Relaxed structures: In2GaP2As

In In2GaP2As, every Ga atom was replaced by B or Al. Each began in the structure of In2GaP2As, and the atoms and the lattice relaxed within its symmetry.

In2GaP2As (P3m1), relaxed in LAK (VASP):
{"group": "P3m1", "cell": {"a": 4.176, "c": 10.267}, "sites": [["As", "1a", 0, 0, 0.2477], ["Ga", "1b", "1/3", "2/3", 0.6684], ["In", "1a", 0, 0, 0.9876], ["In", "1c", "2/3", "1/3", 0.3464], ["P", "1b", "1/3", "2/3", 0.9013], ["P", "1c", "2/3", "1/3", 0.5987]]}

In2GaP2As (P3m1), relaxed in BLYP (SIESTA):
{"group": "P3m1", "cell": {"a": 4.259, "c": 10.458}, "sites": [["As", "1a", 0, 0, 0.2481], ["Ga", "1b", "1/3", "2/3", 0.6685], ["In", "1a", 0, 0, 0.9884], ["In", "1c", "2/3", "1/3", 0.3454], ["P", "1b", "1/3", "2/3", 0.902], ["P", "1c", "2/3", "1/3", 0.5977]]}

In2BP2As (P3m1), unstable to distortion according to a learned potential, relaxed in PBEsol (VASP):
{"group": "P3m1", "cell": {"a": 3.89, "c": 9.819}, "sites": [["As", "1a", 0, 0, 0.2415], ["B", "1b", "1/3", "2/3", 0.6764], ["In", "1a", 0, 0, 0.979], ["In", "1c", "2/3", "1/3", 0.3615], ["P", "1b", "1/3", "2/3", 0.8734], ["P", "1c", "2/3", "1/3", 0.6183]]}

In2BP2As (P3m1), unstable to distortion according to a learned potential, relaxed in LAK (VASP):
{"group": "P3m1", "cell": {"a": 3.987, "c": 9.925}, "sites": [["As", "1a", 0, 0, 0.2424], ["B", "1b", "1/3", "2/3", 0.6795], ["In", "1a", 0, 0, 0.9776], ["In", "1c", "2/3", "1/3", 0.3583], ["P", "1b", "1/3", "2/3", 0.8753], ["P", "1c", "2/3", "1/3", 0.6168]]}

In2AlP2As (P3m1), relaxed in LAK (VASP):
{"group": "P3m1", "cell": {"a": 4.162, "c": 10.247}, "sites": [["Al", "1b", "1/3", "2/3", 0.6682], ["As", "1a", 0, 0, 0.2474], ["In", "1a", 0, 0, 0.9872], ["In", "1c", "2/3", "1/3", 0.3471], ["P", "1b", "1/3", "2/3", 0.8994], ["P", "1c", "2/3", "1/3", 0.6007]]}

In2AlP2As (P3m1), relaxed in BLYP (SIESTA):
{"group": "P3m1", "cell": {"a": 4.237, "c": 10.425}, "sites": [["Al", "1b", "1/3", "2/3", 0.6677], ["As", "1a", 0, 0, 0.2479], ["In", "1a", 0, 0, 0.9879], ["In", "1c", "2/3", "1/3", 0.3466], ["P", "1b", "1/3", "2/3", 0.8995], ["P", "1c", "2/3", "1/3", 0.6004]]}

In2AlP2As (P3m1), held on the lattice of In2GaP2As, relaxed in r2SCAN (VASP):
{"group": "P3m1", "cell": {"a": 4.115, "c": 10.128}, "sites": [["Al", "1b", "1/3", "2/3", 0.6673], ["As", "1a", 0, 0, 0.2473], ["In", "1a", 0, 0, 0.9881], ["In", "1c", "2/3", "1/3", 0.3469], ["P", "1b", "1/3", "2/3", 0.9002], ["P", "1c", "2/3", "1/3", 0.6002]]}

In2AlP2As (P3m1), held on the lattice of In2GaP2As, relaxed in PBEsol (VASP):
{"group": "P3m1", "cell": {"a": 4.101, "c": 10.096}, "sites": [["Al", "1b", "1/3", "2/3", 0.6667], ["As", "1a", 0, 0, 0.2472], ["In", "1a", 0, 0, 0.988], ["In", "1c", "2/3", "1/3", 0.3473], ["P", "1b", "1/3", "2/3", 0.9005], ["P", "1c", "2/3", "1/3", 0.6002]]}

In2AlP2As (P3m1), held on the lattice of In2GaP2As, relaxed in LAK (VASP):
{"group": "P3m1", "cell": {"a": 4.176, "c": 10.263}, "sites": [["Al", "1b", "1/3", "2/3", 0.6683], ["As", "1a", 0, 0, 0.2475], ["In", "1a", 0, 0, 0.9871], ["In", "1c", "2/3", "1/3", 0.3468], ["P", "1b", "1/3", "2/3", 0.8996], ["P", "1c", "2/3", "1/3", 0.6007]]}
